Relaxed structures: TiCo3

A uniaxial stress strained TiCo3 along [111]. Positive strain is tensile. The atoms and the rest of the lattice relaxed, so that the only stress is the imposed one.

TiCo3 (Pm-3m), spin-polarized, relaxed in PBEsol (our DFT code):
{"group": "Pm-3m", "cell": {"a": 3.546}, "sites": [["Co", "3c", 0, 0.5, 0.5], ["Ti", "1a", 0, 0, 0]]}

TiCo3 (Pm-3m), -1.5% uniaxial strain along [111], spin-polarized, relaxed in PBEsol (our DFT code) (doubtful):
{"group": "R-3m", "cell": {"a": 4.998, "c": 6.052}, "sites": [["Co", "9e", 0, 0.5, 0], ["Ti", "3a", 0, 0, 0]]}

TiCo3 (Pm-3m), -1.5% uniaxial strain along [111], spin-polarized, relaxed in r2SCAN (VASP) (doubtful):
{"group": "R-3m", "cell": {"a": 5.091, "c": 6.121}, "sites": [["Co", "9e", 0, 0.5, 0], ["Ti", "3a", 0, 0, 0]]}

TiCo3 (Pm-3m), -0.75% uniaxial strain along [111], spin-polarized, relaxed in PBEsol (our DFT code) (doubtful):
{"group": "R-3m", "cell": {"a": 4.99, "c": 6.098}, "sites": [["Co", "9e", 0, 0.5, 0], ["Ti", "3a", 0, 0, 0]]}

TiCo3 (Pm-3m), +0.75% uniaxial strain along [111], spin-polarized, relaxed in PBEsol (our DFT code):
{"group": "R-3m", "cell": {"a": 5.011, "c": 6.19}, "sites": [["Co", "9e", 0, 0.5, 0], ["Ti", "3a", 0, 0, 0]]}

TiCo3 (Pm-3m), +0.75% uniaxial strain along [111], spin-polarized, relaxed in r2SCAN (VASP) (doubtful):
{"group": "R-3m", "cell": {"a": 5.066, "c": 6.26}, "sites": [["Co", "9e", 0, 0.5, 0], ["Ti", "3a", 0, 0, 0]]}

TiCo3 (Pm-3m), +1.5% uniaxial strain along [111], spin-polarized, relaxed in PBEsol (our DFT code):
{"group": "R-3m", "cell": {"a": 5.005, "c": 6.236}, "sites": [["Co", "9e", 0, 0.5, 0], ["Ti", "3a", 0, 0, 0]]}

TiCo3 (Pm-3m), +1.5% uniaxial strain along [111], spin-polarized, relaxed in r2SCAN (VASP) (doubtful):
{"group": "R-3m", "cell": {"a": 5.058, "c": 6.307}, "sites": [["Co", "9e", 0, 0.5, 0], ["Ti", "3a", 0, 0, 0]]}

TiCo3 (Pm-3m), +1.5% uniaxial strain along [111], other dimensions held, spin-polarized, relaxed in PBEsol (our DFT code):
{"group": "R-3m", "cell": {"a": 5.016, "c": 6.236}, "sites": [["Co", "9e", 0, 0.5, 0], ["Ti", "3a", 0, 0, 0]]}

TiCo3 (Pm-3m), +1.5% uniaxial strain along [111], other dimensions held, spin-polarized, relaxed in r2SCAN (VASP) (doubtful):
{"group": "R-3m", "cell": {"a": 5.073, "c": 6.307}, "sites": [["Co", "9e", 0, 0.5, 0], ["Ti", "3a", 0, 0, 0]]}
